Relaxed structures: Hf2Ta3Ge4

In Hf2Ta3Ge4, one Ge atom in 16 (next to 1 Ge, 4 Hf and 4 Ta) was replaced by Zn or Sb. All runs used one cell of 36 atoms, in which the atoms and the lattice relaxed.

Hf2Ta3Ge4 (P21/c), relaxed in HSE06:
{"group": "P2_1/c", "cell": {"a": 6.957, "b": 6.931, "c": 6.821, "beta": 110.19}, "sites": [["Ge", "4e", 0.0134, 0.1322, 0.6354], ["Ge", "4e", 0.4205, 0.5332, 0.6533], ["Hf", "4e", 0.3147, 0.1691, 0.4488], ["Ta", "2a", 0, 0, 0], ["Ta", "4e", 0.2498, 0.6748, 0.2566]]}

Hf2Ta3Ge4 (P21/c), relaxed in HSE12:
{"group": "P2_1/c", "cell": {"a": 6.95, "b": 6.921, "c": 6.812, "beta": 110.16}, "sites": [["Ge", "4e", 0.0131, 0.1319, 0.6351], ["Ge", "4e", 0.4209, 0.5333, 0.6531], ["Hf", "4e", 0.3145, 0.1691, 0.4482], ["Ta", "2a", 0, 0, 0], ["Ta", "4e", 0.2497, 0.6749, 0.2565]]}

Zn substituting for Ge (next to 1 Ge, 4 Hf and 4 Ta) in Hf2Ta3Ge4 (P21/c), 1 in 16, relaxed in r2SCAN:
36
Lattice="4.6107 -0.0002 6.4129 -2.3341 6.9401 6.3946 -2.3327 -6.9391 6.394" pbc="T T T"
Ta -1.165 3.47 3.201
Ge -1.375 -0.924 4.056
Ta -0.028 1.215 4.842
Ge 2.047 -0.229 5.42
Hf -0.022 -2.291 6.073
Ta -2.329 -0.007 6.392
Ta 4.595 0.011 6.408
Hf 2.297 2.286 6.735
Ge -2.539 -2.559 7.265
Ge -2.54 4.403 7.259
Ge 0.228 0.229 7.383
Ta -1.193 -4.699 8.028
Ta 2.3 -1.214 7.965
Ta -1.199 2.25 8.035
Ge 0.878 -3.248 8.623
Ge 0.878 3.693 8.621
Ge 3.66 0.919 8.746
Hf -1.159 5.785 9.238
Hf -1.181 -1.171 9.279
Hf 1.137 -5.76 9.935
Hf 1.113 1.158 9.956
Ge -3.702 -0.915 10.476
Ge -0.936 -3.7 10.572
Ge -0.938 3.255 10.57
Ta 1.129 -2.239 11.167
Ta -2.371 1.233 11.213
Ta 1.142 4.69 11.161
Ge 2.492 -4.38 11.935
Ge -0.333 -0.222 11.899
Ge 2.49 2.549 11.942
Hf -2.351 -2.31 12.467
Hf -0.028 2.316 13.129
Zn -2.084 0.222 13.742
Ta -0.008 -1.243 14.377
Ge 1.311 0.914 15.126
Ta 1.107 3.47 15.996

Zn substituting for Ge (next to 1 Ge, 4 Hf and 4 Ta) in Hf2Ta3Ge4 (P21/c), 1 in 16, relaxed in PBEsol:
36
Lattice="4.5906 -0.0005 6.3757 -2.3215 6.9058 6.3555 -2.3202 -6.9055 6.3556" pbc="T T T"
Ta -1.159 3.454 3.181
Ge -1.361 -0.923 4.036
Ta -0.027 1.209 4.812
Ge 2.041 -0.225 5.392
Hf -0.018 -2.284 6.038
Ta -2.317 -0.007 6.353
Hf 2.286 2.278 6.694
Ge -2.518 -2.543 7.226
Ge -2.519 4.386 7.219
Ge 0.227 0.224 7.336
Ta 2.291 -1.21 7.918
Ta -1.185 -4.68 7.98
Ta -1.191 2.237 7.986
Ge 0.877 -3.236 8.574
Ge 0.877 3.672 8.572
Ge 3.637 0.918 8.69
Hf -1.171 -1.163 9.223
Hf -1.151 5.759 9.187
Hf 1.13 -5.736 9.875
Hf 1.108 1.149 9.894
Ge -3.675 -0.916 10.417
Ge -0.931 -3.68 10.506
Ge -0.933 3.242 10.503
Ta 1.126 -2.227 11.102
Ta -2.356 1.227 11.146
Ta 1.14 4.667 11.095
Ge -0.325 -0.219 11.827
Ge 2.477 -4.363 11.861
Ge 2.475 2.532 11.866
Hf -2.334 -2.304 12.392
Ta 2.256 -6.894 12.726
Hf -0.026 2.308 13.05
Zn -2.073 0.217 13.659
Ta -0.006 -1.237 14.291
Ge 1.302 0.913 15.033
Ta 1.106 3.452 15.901

Zn substituting for Ge (next to 1 Ge, 4 Hf and 4 Ta) in Hf2Ta3Ge4 (P21/c), 1 in 16, relaxed in HSE06:
36
Lattice="4.6122 -0.0006 6.415 -2.3337 6.9392 6.3955 -2.3305 -6.9372 6.3945" pbc="T T T"
Ge -1.377 -0.922 4.054
Ta -0.03 1.215 4.842
Ge 2.045 -0.23 5.426
Hf -0.02 -2.29 6.074
Ta -2.326 -0.006 6.392
Ta 4.591 0.011 6.408
Hf 2.299 2.285 6.738
Ge -2.537 -2.558 7.263
Ge -2.541 4.402 7.257
Ge 0.231 0.23 7.381
Ta -1.197 -4.694 8.031
Ta 2.302 -1.214 7.967
Ta -1.198 2.249 8.035
Ge 0.879 -3.248 8.628
Ge 0.878 3.695 8.626
Ge 3.663 0.917 8.75
Hf -1.163 5.78 9.243
Hf -1.179 -1.171 9.279
Ta -3.495 -3.466 9.595
Hf 1.142 -5.755 9.944
Hf 1.116 1.159 9.958
Ge -3.702 -0.912 10.476
Ge -0.932 -3.7 10.571
Ge -0.935 3.253 10.568
Ta 1.134 -2.239 11.17
Ta -2.369 1.235 11.21
Ta 1.145 4.689 11.164
Ge 2.499 -4.378 11.941
Ge -0.329 -0.223 11.903
Ge 2.495 2.55 11.946
Hf -2.348 -2.312 12.466
Hf -0.023 2.318 13.13
Zn -2.081 0.224 13.745
Ta 0.001 -1.247 14.379
Ge 1.314 0.912 15.13
Ta 1.11 3.468 15.999

Sb substituting for Ge (next to 1 Ge, 4 Hf and 4 Ta) in Hf2Ta3Ge4 (P21/c), 1 in 16, relaxed in r2SCAN:
36
Lattice="4.6108 -0.002 6.4131 -2.4022 6.9581 6.442 -2.3862 -6.9461 6.4347" pbc="T T T"
Ge -1.459 -0.915 4.099
Ta -0.073 1.205 4.875
Ge 2.016 -0.24 5.431
Hf -0.062 -2.292 6.108
Ta -2.384 0.018 6.437
Ta 4.552 -0.004 6.401
Hf 2.288 2.301 6.743
Ge -2.602 -2.531 7.286
Ge -2.641 4.406 7.312
Ge 0.177 0.236 7.427
Ta 2.271 -1.215 7.982
Ta -1.318 -4.609 8.141
Ta -1.259 2.278 8.081
Ge 0.846 -3.252 8.643
Ge 0.837 3.712 8.643
Ge 3.634 0.915 8.762
Hf -1.263 -1.171 9.323
Hf -1.358 5.744 9.401
Ta 3.416 -3.477 9.632
Hf 1.101 1.194 9.944
Hf 1.121 -5.744 10.041
Ge -3.822 -0.912 10.53
Ge -1.017 3.253 10.643
Ge -1.009 -3.708 10.654
Ta 1.086 -2.281 11.196
Ta 1.072 4.69 11.204
Ta -2.436 1.224 11.258
Ge -0.306 -0.22 11.812
Ge 2.491 -4.389 12
Ge 2.457 2.562 11.966
Hf -2.475 -2.358 12.519
Hf -0.063 2.344 13.155
Sb -2.226 0.238 13.89
Ta -0.05 -1.247 14.407
Ge 1.25 0.931 15.186
Ta 1.027 -3.465 16.055

Sb substituting for Ge (next to 1 Ge, 4 Hf and 4 Ta) in Hf2Ta3Ge4 (P21/c), 1 in 16, relaxed in PBEsol:
36
Lattice="4.5913 -0.0023 6.3755 -2.3864 6.9246 6.3998 -2.3709 -6.9137 6.3937" pbc="T T T"
Ge -1.442 -0.915 4.078
Ta -0.07 1.202 4.843
Ge 2.009 -0.236 5.403
Hf -0.054 -2.286 6.071
Ta -2.37 0.017 6.395
Ta 4.534 -0.003 6.364
Hf 2.278 2.295 6.701
Ge -2.575 -2.515 7.245
Ge -2.615 4.389 7.269
Ge 0.179 0.231 7.377
Ta 2.263 -1.213 7.935
Ta -1.249 2.263 8.03
Ta -1.306 -4.593 8.088
Ge 0.847 -3.242 8.593
Ge 0.837 3.691 8.592
Ge 3.612 0.913 8.704
Hf -1.248 -1.162 9.266
Hf -1.341 5.722 9.341
Ta 3.404 -3.46 9.574
Hf 1.097 1.184 9.881
Hf 1.116 -5.723 9.976
Ge -3.789 -0.912 10.467
Ge -0.999 -3.688 10.585
Ge -1.006 3.241 10.571
Ta 1.087 -2.269 11.129
Ta 1.073 4.67 11.134
Ta -2.417 1.219 11.184
Ge -0.298 -0.217 11.742
Ge 2.478 -4.374 11.922
Ge 2.444 2.546 11.888
Hf -2.453 -2.349 12.442
Hf -0.06 2.335 13.071
Sb -2.206 0.234 13.798
Ta -0.042 -1.244 14.319
Ge 1.241 0.93 15.087
Ta 1.03 -3.45 15.956

Sb substituting for Ge (next to 1 Ge, 4 Hf and 4 Ta) in Hf2Ta3Ge4 (P21/c), 1 in 16, relaxed in HSE06:
36
Lattice="4.6122 -0.0022 6.4149 -2.3965 6.9534 6.4389 -2.3808 -6.942 6.4323" pbc="T T T"
Ta -1.191 -3.473 3.219
Ge -1.456 -0.913 4.096
Ta -0.07 1.204 4.871
Ge 2.016 -0.242 5.437
Hf -0.059 -2.294 6.106
Ta -2.379 0.018 6.434
Ta 4.556 -0.006 6.404
Hf 2.289 2.301 6.745
Ge -2.6 -2.532 7.283
Ge -2.636 4.399 7.307
Ge 0.184 0.237 7.42
Ta 2.276 -1.215 7.984
Ta -1.312 -4.608 8.135
Ta -1.254 2.275 8.077
Ge 0.847 -3.249 8.647
Ge 0.839 3.713 8.646
Ge 3.639 0.912 8.764
Hf -1.254 -1.172 9.317
Hf -1.345 5.741 9.392
Hf 1.105 1.193 9.945
Hf 1.125 -5.744 10.038
Ge -3.814 -0.91 10.523
Ge -0.999 -3.708 10.647
Ge -1.006 3.249 10.636
Ta 1.094 -2.279 11.197
Ta 1.08 4.687 11.205
Ta -2.429 1.224 11.257
Ge -0.301 -0.223 11.813
Ge 2.495 -4.386 12
Ge 2.467 2.562 11.967
Hf -2.463 -2.352 12.514
Hf -0.058 2.34 13.155
Sb -2.214 0.241 13.881
Ta -0.043 -1.243 14.407
Ge 1.262 0.928 15.188
Ta 1.036 -3.463 16.052

Sb substituting for Ge (next to 1 Ge, 4 Hf and 4 Ta) in Hf2Ta3Ge4 (P21/c), 1 in 16, relaxed in HSE12:
36
Lattice="4.608 -0.0025 6.4091 -2.3919 6.9439 6.4311 -2.376 -6.933 6.425" pbc="T T T"
Ta -1.189 -3.468 3.215
Ge -1.454 -0.91 4.089
Ta -0.069 1.203 4.865
Ge 2.013 -0.243 5.433
Hf -0.058 -2.29 6.096
Ta -2.375 0.018 6.426
Ta 4.553 -0.006 6.398
Hf 2.288 2.298 6.742
Ge -2.597 -2.531 7.272
Ge -2.632 4.391 7.297
Ge 0.188 0.237 7.411
Ta 2.277 -1.215 7.977
Ta -1.308 -4.604 8.124
Ta -1.251 2.271 8.068
Ge 0.846 -3.243 8.639
Ge 0.837 3.709 8.638
Ge 3.638 0.908 8.757
Hf -1.251 -1.172 9.304
Hf -1.341 5.733 9.378
Hf 1.107 1.192 9.938
Hf 1.126 -5.736 10.03
Ge -3.808 -0.907 10.509
Ge -0.992 -3.705 10.634
Ge -1 3.243 10.623
Ta 1.096 -2.276 11.185
Ta -2.424 1.223 11.245
Ta 1.082 4.681 11.193
Ge -0.301 -0.225 11.801
Ge 2.496 -4.379 11.989
Ge 2.468 2.561 11.957
Hf -2.457 -2.347 12.497
Hf -0.055 2.335 13.144
Sb -2.205 0.241 13.865
Ta -0.039 -1.242 14.392
Ge 1.266 0.924 15.174
Ta 1.039 -3.46 16.035
